Cubic Nb6SnSb from first principles

Nb6SnSb was derived from Nb3Sn (Pm-3n) by replacing 50% of the Sn by Sb in an ordered pattern.

Structure relaxed by PBEsol in the program VASP. Relaxed separately: the machine-learned potential PET-OMAD-S and PBE (ABINIT).

Computing times, on virtual CPUs of a shared server
Method | k-points | One run
PBEsol (VASP) | 8×8×8 | not given
PBE (ABINIT) | 8×8×8 | 4.1 min on 12 CPUs
PET-OMAD-S | n/a | under 1 s on 1 CPU
One run is the wall time to compute the 8-atom cell from scratch, at fixed geometry with those k-points, plus any analysis of its bands, orbitals and charges, which differs between methods.

The thermal expansion is from quasi-harmonic theory to first order, for the perfect crystal. Against 85 measured crystals, PBEsol's mean coefficient was typically 8% off in insulators and 12% in metals, mostly too low, and one time in ten a quarter off or more. The phonons were computed in supercells, with k-meshes of their own and a smearing of 0.3 eV. The learned potential's expansion is only a rough guide: typically 10% off PBEsol's, and at times a third or more. A metal's electrons add a small part, which the learned potential leaves out. The heat capacity is that of harmonic phonons and any free electrons at the static lattice, with the work of expansion. Against 97 measured crystals, PBEsol's heat capacity was typically 1.5% off, and one time in ten 5% or more.

Cubic, Pm-3 (No. 200), with a = 5.246 Å
Nb 6f (0, 1/2, 0.247)
Sb 1a (0, 0, 0)
Sn 1b (1/2, 1/2, 1/2)

Method | Formation energy (eV/atom) | Volume per atom (Å³) | Mean linear thermal expansion coefficient at 300 K (10⁻⁶/K) | Heat capacity at constant pressure at 300 K (J/(K·mol of atoms))
PBEsol | −0.286 | 18.05 | 7.05 | 24.5
PET-OMAD-S | −0.277 | 18.08 | 8.52 | 24.1
PBE | −0.232 | 18.72 | n/a | n/a

It has no band gap in PBEsol, and the states at the Fermi level are mainly Nb d.

At 0 K, PBEsol finds no imaginary vibration at the zone centre.